VTi2W3 (P4/mmm)

This crystal was modelled from TaNb2W3 (P4/mmm) by replacing Ta by Mo, then replacing Mo by V, then replacing Nb by Ti.

Method
r2SCAN: meta-GGA DFT, gave the structure
HSE06: hybrid DFT, relaxed for itself
PBEsol: plane-wave DFT, relaxed for itself
MACE-MPA-0: machine-learned potential, relaxed for itself

Computing times, on virtual CPUs of a shared AMD EPYC server
Method | k-points | One run
r2SCAN | 11×11×4 | 37 s on 1 CPU
PBEsol | 11×11×4 | 22 s on 1 CPU
r2SCAN+SOC | 11×11×4 | 76 s on 1 CPU
HSE06 | 9×9×3 | 58 s on 2 CPUs
MACE-MPA-0 | n/a | under 1 s on 1 CPU
One run is the wall time to compute the 6-atom cell from scratch, at fixed geometry with those k-points, plus any analysis of its bands, orbitals and charges, which differs between methods.

HSE06 tends to make a metal's bands too wide and its moments too large, so a GGA is often nearer to measurement. The density of states is a broadened average over interpolated bands, and can be 20% or more from the value at the Fermi level itself.

Structure
data_VTi2W3
_symmetry_space_group_name_H-M 'P4/mmm'
_symmetry_Int_Tables_number 123
_cell_length_a 3.107
_cell_length_b 3.107
_cell_length_c 9.567
_cell_angle_alpha 90
_cell_angle_beta 90
_cell_angle_gamma 90
loop_
_atom_site_label
_atom_site_fract_x
_atom_site_fract_y
_atom_site_fract_z
Ti1 0 0 0.3309
V1 0 0 0
W1 0.5 0.5 0.5
W2 0.5 0.5 0.156

Properties
Property | r2SCAN | HSE06 | PBEsol | MACE-MPA-0
Formation energy (eV/atom) | 0.061 | 0.101 | 0.028 | 0.034
Volume per atom (Å³) | 15.39 | 15.31 | 15.06 | 15.52
Bulk modulus (GPa) | n/a | n/a | 219 | 180
Density of states at E_F (states/eV per atom) | 1.36 | 1.09 | 1.39 | n/a
Shear modulus (GPa) | n/a | n/a | 49 | 44
Debye temperature from elasticity (K) | n/a | n/a | 266 | 253
Highest phonon at Γ (cm⁻¹) | 274 | 266 | 274 | 241

It has no band gap in r2SCAN, and the states at the Fermi level are mainly W d and Ti d. It has none in HSE06 either.

Stability
At 0 K, r2SCAN finds no imaginary vibration at the zone centre, though HSE06 finds it unstable, with imaginary vibration at the zone centre (down to 38i cm⁻¹). In r2SCAN it is unstable against its elements.